Crystal record: Y2GeBr2 (R-3m)

This crystal was built from Y2CBr2 (R-3m) by replacing C by Ge.

Our DFT code relaxed the cell in r2SCAN+D3(BJ), with our DFT code's soft PAW datasets, plane waves to 500 eV, Gaussian smearing of 0.1 eV. A copy was also relaxed with the hybrid HSE06+D3(BJ) (VASP) and rVV10 (our DFT code).

Computing times, on virtual CPUs of a shared AMD EPYC server
Method | k-points | One run
r2SCAN+D3(BJ) (our DFT code) | 11×11×11 | 79 s on 1 CPU
r2SCAN+D3(BJ) (VASP) | 11×11×11 | not given
rVV10 (our DFT code) | 11×11×11 | 47 s on 1 CPU
MS2 (VASP) | 11×11×11 | not given
rMGGAC (VASP) | 11×11×11 | not given
PBE0 (our DFT code) | 6×6×6 | 68 s on 2 CPUs
HSE06+D3(BJ) (VASP) | 4×4×4 | not given
One run is the wall time to compute the 5-atom cell from scratch, at fixed geometry with those k-points, plus any analysis of its bands, orbitals and charges, which differs between methods. Semilocal runs correct the energies, forces and stresses of HSE06+D3(BJ) (VASP) for a coarse k-mesh, and a single run's time leaves them out.

The formation energy's elemental references include the Br2 molecule. HSE06+D3(BJ) (VASP): In tests on layered crystals, this functional made a layer's own lattice about 1% too small, and put the layers about 3% too close. The HSE06+D3(BJ) k-mesh is coarse, which can put its gap about 0.05 eV off.

Property | r2SCAN+D3(BJ) | HSE06+D3(BJ) | rVV10
Band gap (eV) | 0.39 | 0.53 | 0.15
Formation energy (eV/atom) | −1.834 | −1.811 | −1.632
Volume per atom (Å³) | 28.73 | 27.55 | 29.05
Bulk modulus (GPa) | n/a | n/a | 31
Harmonic-mean electron mass (m_e) | 0.351 | 0.326 | n/a
Harmonic-mean hole mass (m_e) | 0.55 | 0.49 | n/a

In r2SCAN+D3(BJ) the gap is indirect; the valence edge is mainly Ge p and Y d; the conduction edge is mainly Y d. PBE0 typically makes a semiconductor's gap 0.5 eV too wide. The hybrid PBE0 in our DFT code disagrees on the band gap, giving 1.19 eV. rMGGAC in the program VASP disagrees on the harmonic-mean hole mass, giving 0.87 m_e.

At 0 K, r2SCAN+D3(BJ) finds no imaginary vibration at the zone centre.

The crystal is trigonal (R-3m). Its primitive cell in extended XYZ format, in Å:
5
Lattice="4.1164 0 0 2.0582 0 -3.5649 -2.0582 9.79 1.1883" pbc="T T T"
Ge 0 0 0
Br 0 6.453 0
Br 4.116 3.337 -2.377
Y 2.058 1.588 -1.188
Y 2.058 8.202 -1.188

Y has 3 Br at 2.95 and 3 Ge at 2.86 Å.